Computed properties of SrCa3Zn2 (P4/mmm)

The starting structure is a calculated one from the Alexandria database (agm005612753).

How was it computed?
Our DFT code relaxed the cell in r2SCAN, with our DFT code's soft PAW datasets, plane waves to 500 eV, Gaussian smearing of 0.1 eV. A copy was also relaxed with PBEsol (our DFT code).

Computing times, on virtual CPUs of a shared AMD EPYC server
Method | k-points | One run
r2SCAN (our DFT code) | 10×10×3 | 55 s on 1 CPU
PBEsol (our DFT code) | 10×10×3 | 31 s on 1 CPU
SCAN+rVV10 (VASP) | 10×10×3 | not given
revTPSS (VASP) | 10×10×3 | not given
HSE06 (our DFT code) | 8×8×3 | 76 s on 4 CPUs
HSE03+SOC (our DFT code) | 8×8×3 | 2.7 min on 16 CPUs
One run is the wall time to compute the 6-atom cell from scratch, at fixed geometry with those k-points, plus any analysis of its bands, orbitals and charges, which differs between methods.

The plasma energy is the unscreened one, from the bands' slopes on the Fermi surface, which was sampled on a fine grid of its own, and not on the k-mesh. It is not the plasmon's energy, which is shifted by transitions between bands. Among metals that have been measured, Drude fits to optical data mostly come within 10% of such values for simple and noble metals. They are up to about 40% lower for transition metals and their compounds, and lower still for strongly correlated ones. The mean over directions is a root mean square. The resistivity is only the part that phonons cause in a perfect, ordered crystal, by the Boltzmann equation with harmonic phonons and no thermal expansion. In tests, half of 74 compounds measured 1.1 to 2 times r2SCAN's value, or 1.2 to 2.1 times PBEsol's, in part from their defects. A quarter measured more, carbides often several times as much, and a few about a third less than was computed. The mean over directions is the inverse of the mean conductivity, and is near a polycrystal's value.

Where are the atoms?
{"space_group": "P4/mmm (No. 123)", "abc_angstrom": [3.755, 3.755, 13.621], "angles": [90, 90, 90], "sites": [["Ca", "1d", 0.5, 0.5, 0.5], ["Ca", "2h", 0.5, 0.5, 0.2392], ["Zn", "2g", 0, 0, 0.3676], ["Sr", "1a", 0, 0, 0]]}

What is known of its stability?
At 0 K, r2SCAN finds no imaginary vibration in a supercell of 192 atoms.

What does the calculation predict?
Property | Method and value
Formation energy (eV/atom) | r2SCAN gives −0.138, PBEsol gives −0.126
Volume per atom (Å³) | r2SCAN gives 32.02, PBEsol gives 30.51
Resistivity from phonons at 300 K (mean over directions), in μΩ cm | r2SCAN gives 24.1, PBEsol gives 27.8
Drude plasma energy (mean over directions), in eV | r2SCAN gives 4.17, PBEsol gives 3.68

It has no band gap in r2SCAN. It has none in HSE06 or HSE03+SOC either.